Crystal record: Au3Cu3Sb2 (Pmm2)

Au3Cu3Sb2 was modelled from Ag3Cu3Sn2 (Pmm2; itself made from Cu3Sn by substitution) by replacing Sn by Sb, then replacing Ag by Au.

VASP relaxed the cell in LDA, with PBE PAW potentials (Cu, Sb, Au), a 500 eV cutoff, Gaussian smearing of 0.1 eV. A copy was also relaxed with the machine-learned potential PET-OMat-S.

Computing times, on virtual CPUs of a shared server
Method | k-points | One run
LDA (VASP) | 9×7×7 | 2.8 min on 2 CPUs
LAK (VASP) | 9×7×7 | 9.4 min on 6 CPUs
PET-OMat-S | n/a | under 1 s on 1 CPU
One run is the wall time to compute the 8-atom cell from scratch, at fixed geometry with those k-points, plus any analysis of its bands, orbitals and charges, which differs between methods.

A machine-learned potential finds that this structure, once disturbed, distorts and gains at least 6 meV per atom. The density of states is a broadened average over interpolated bands, and can be 20% or more from the value at the Fermi level itself.

The crystal is orthorhombic (Pmm2). Its primitive cell in extended XYZ format, in Å:
8
Lattice="4.0445 0 0 0 5.5451 0 0 0 6.0374" pbc="T T T"
Cu 2.022 0 1.659
Cu 0 4.235 0.995
Cu 0 1.31 0.995
Au 2.022 4.181 5.409
Au 2.022 1.364 5.409
Au 0 2.773 4.136
Sb 2.022 2.773 2.047
Sb 0 0 3.5

At 0 K, PET-OMat-S finds a vibration that is very soft or unstable. In LDA it is unstable against its elements.

Formation energy (eV/atom): LDA gives 0.082, PET-OMat-S gives 0.063
Volume per atom (Å³): LDA gives 16.93, PET-OMat-S gives 18.10
Density of states at E_F (states/eV per atom): LDA gives 0.34

It has no band gap in LDA, and the states at the Fermi level are mainly Cu d, Au d and Sb p.